Relaxed structures: Ta2NbW4

In Ta2NbW4, one Ta atom in 8 (8-fold site) was replaced by V, Zr or Hf. All runs used one cell of 28 atoms, in which the atoms and the lattice relaxed.

Ta2NbW4 (Cm), relaxed in r2SCAN:
{"group": "Cm", "cell": {"a": 4.572, "b": 3.204, "c": 16.104, "beta": 98.12}, "sites": [["Nb", "2a", 0.1442, 0, 0.2887], ["Ta", "2a", 0.0686, 0.5, 0.1364], ["Ta", "2a", 0.2871, 0, 0.5749], ["W", "2a", 0.2158, 0.5, 0.4319], ["W", "2a", 0.3592, 0.5, 0.7185], ["W", "2a", 0.4282, 0, 0.856], ["W", "2a", 0.4969, 0.5, 0.9936]]}

Ta2NbW4 (Cm), relaxed in PBEsol:
{"group": "Cm", "cell": {"a": 4.543, "b": 3.188, "c": 16.011, "beta": 98.15}, "sites": [["Nb", "2a", 0.3556, 0.5, 0.7114], ["Ta", "2a", 0.2125, 0.5, 0.4254], ["Ta", "2a", 0.4318, 0, 0.863], ["W", "2a", 0.0031, 0, 0.006], ["W", "2a", 0.072, 0.5, 0.1438], ["W", "2a", 0.1407, 0, 0.2817], ["W", "2a", 0.2842, 0, 0.5686]]}

V substituting for Ta (8-fold site) in Ta2NbW4 (Cm), 1 in 8, relaxed in r2SCAN:
28
Lattice="3.1936 4.557 0.0015 3.1936 -4.557 -0.0015 0 2.2731 -15.9059" pbc="T T T"
Ta 3.194 -0.003 -13.733
Ta 1.597 2.276 -13.732
Ta 4.79 2.276 -13.73
Ta 3.193 4.554 -13.731
Nb 3.194 -2.283 -11.295
Nb 1.597 -0.005 -11.296
Nb 4.79 -0.004 -11.293
Nb 3.193 2.274 -11.293
W 3.213 -0.004 -8.988
W 1.597 2.275 -9.011
W 4.79 2.274 -9.011
W 3.174 4.553 -8.986
Ta 3.194 -2.282 -6.764
Ta 1.597 -0.004 -6.76
V 4.79 -0.004 -6.761
Ta 3.194 2.275 -6.762
W 3.21 -0.002 -4.519
W 1.597 2.279 -4.499
W 4.79 2.274 -4.499
W 3.177 4.555 -4.518
W 3.194 -2.279 -2.311
W 1.597 0 -2.312
W 4.79 0 -2.312
W 3.194 2.278 -2.309
W 3.193 0.001 -0.113
W 1.597 2.28 -0.109
W 4.79 2.279 -0.11
W 3.194 4.558 -0.111

V substituting for Ta (8-fold site) in Ta2NbW4 (Cm), 1 in 8, relaxed in PBEsol:
28
Lattice="3.1778 4.5274 -0.0007 3.1778 -4.5274 0.0007 0 2.266 -15.8116" pbc="T T T"
Ta 3.178 0.004 -13.641
Ta 1.589 2.267 -13.641
Ta 4.767 2.268 -13.64
Ta 3.178 4.531 -13.641
Nb 3.178 -2.262 -11.229
Nb 1.589 0.001 -11.23
Nb 4.767 0.001 -11.229
Nb 3.178 2.265 -11.23
W 1.589 2.265 -8.966
W 4.767 2.264 -8.967
W 3.197 0.001 -8.943
W 3.159 4.528 -8.944
Ta 3.178 -2.264 -6.727
Ta 1.589 0 -6.724
V 4.767 -0.001 -6.725
Ta 3.178 2.263 -6.728
W 3.194 0 -4.495
W 1.589 2.267 -4.477
W 4.767 2.261 -4.477
W 3.161 4.527 -4.496
W 3.178 -2.263 -2.293
W 1.589 0.001 -2.297
W 4.767 0.001 -2.295
W 3.178 2.264 -2.294
W 3.177 0.001 -0.104
W 1.589 2.266 -0.101
W 4.767 2.264 -0.102
W 3.178 4.529 -0.104

Zr substituting for Ta (8-fold site) in Ta2NbW4 (Cm), 1 in 8, relaxed in r2SCAN:
28
Lattice="3.2069 4.5913 0.0014 3.2069 -4.5913 -0.0014 0 2.2908 -15.9641" pbc="T T T"
Ta 3.207 -0.003 -13.789
Ta 1.603 2.293 -13.79
Ta 4.81 2.293 -13.793
Ta 3.207 4.588 -13.787
Nb 3.206 -2.299 -11.374
Nb 1.603 -0.003 -11.365
Nb 4.81 -0.004 -11.372
Nb 3.208 2.292 -11.372
W 3.195 -0.004 -9.108
W 1.603 2.29 -9.085
W 4.81 2.295 -9.086
W 3.219 4.588 -9.107
Ta 3.207 -2.299 -6.788
Ta 1.603 -0.004 -6.789
Zr 4.81 -0.003 -6.79
Ta 3.207 2.292 -6.786
W 3.195 -0.002 -4.458
W 1.603 2.291 -4.476
W 4.81 2.297 -4.476
W 3.219 4.59 -4.457
W 3.207 -2.296 -2.284
W 1.603 -0.001 -2.29
W 4.81 0 -2.284
W 3.207 2.295 -2.282
W 3.208 0.001 -0.095
W 1.603 2.294 -0.097
W 4.81 2.298 -0.096
W 3.206 4.592 -0.093

Zr substituting for Ta (8-fold site) in Ta2NbW4 (Cm), 1 in 8, relaxed in PBEsol:
28
Lattice="3.1908 4.557 -0.0009 3.1908 -4.557 0.0009 0 2.2816 -15.8746" pbc="T T T"
Ta 3.191 0.003 -13.702
Ta 1.595 2.282 -13.703
Ta 4.786 2.281 -13.706
Ta 3.191 4.56 -13.702
Nb 3.19 -2.276 -11.308
Nb 1.595 0.003 -11.302
Nb 4.786 0.003 -11.307
Nb 3.191 2.281 -11.309
W 3.181 0.002 -9.061
W 3.201 4.559 -9.062
W 1.595 2.277 -9.043
W 4.786 2.284 -9.042
Ta 3.191 -2.277 -6.753
Ta 1.595 0.001 -6.756
Zr 4.786 0.001 -6.756
Ta 3.191 2.28 -6.754
W 1.595 2.276 -4.456
W 4.786 2.283 -4.456
W 3.181 0.001 -4.44
W 3.201 4.558 -4.441
W 3.191 -2.279 -2.269
W 1.595 0 -2.275
W 4.786 0 -2.27
W 3.191 2.278 -2.27
W 3.192 0 -0.088
W 1.595 2.277 -0.09
W 4.786 2.281 -0.09
W 3.19 4.557 -0.089

Hf substituting for Ta (8-fold site) in Ta2NbW4 (Cm), 1 in 8, relaxed in r2SCAN:
28
Lattice="3.2055 4.5921 0.0018 3.2055 -4.5921 -0.0018 0 2.2897 -15.9503" pbc="T T T"
Ta 3.205 -0.004 -13.777
Ta 1.603 2.292 -13.778
Ta 4.808 2.292 -13.781
Ta 3.206 4.588 -13.775
Nb 3.205 -2.301 -11.359
Nb 1.603 -0.004 -11.351
Nb 4.808 -0.005 -11.359
Nb 3.206 2.291 -11.357
W 3.192 -0.005 -9.094
W 1.603 2.295 -9.065
W 4.808 2.288 -9.066
W 3.219 4.587 -9.092
Ta 3.205 -2.3 -6.783
Ta 1.603 -0.005 -6.782
Hf 4.808 -0.004 -6.783
Ta 3.205 2.292 -6.781
W 3.194 -0.002 -4.46
W 1.603 2.297 -4.481
W 4.808 2.291 -4.481
W 3.217 4.59 -4.458
W 3.206 -2.296 -2.286
W 1.603 -0.001 -2.292
W 4.808 0 -2.286
W 3.205 2.296 -2.284
W 3.207 0.001 -0.096
W 1.603 2.295 -0.099
W 4.808 2.299 -0.098
W 3.204 4.593 -0.095

Hf substituting for Ta (8-fold site) in Ta2NbW4 (Cm), 1 in 8, relaxed in PBEsol:
28
Lattice="3.189 4.5589 -0.0006 3.189 -4.5589 0.0006 0 2.2815 -15.8624" pbc="T T T"
Ta 3.189 0.002 -13.691
Ta 1.595 2.282 -13.693
Ta 4.784 2.281 -13.695
Ta 3.189 4.561 -13.692
Nb 3.189 -2.277 -11.296
Nb 1.595 0.003 -11.291
Nb 4.784 0.002 -11.296
Nb 3.189 2.281 -11.296
W 3.2 4.56 -9.05
W 3.178 0.001 -9.049
W 1.595 2.283 -9.025
W 4.784 2.278 -9.026
Ta 3.189 -2.279 -6.748
Ta 1.595 0 -6.75
Hf 4.784 0 -6.75
Ta 3.189 2.28 -6.749
W 1.595 2.281 -4.461
W 4.784 2.278 -4.46
W 3.179 0 -4.44
W 3.2 4.559 -4.441
W 3.189 -2.279 -2.271
W 1.595 0 -2.277
W 4.784 0 -2.271
W 3.189 2.279 -2.271
W 3.19 0.001 -0.089
W 1.595 2.278 -0.092
W 4.784 2.281 -0.092
W 3.188 4.559 -0.09
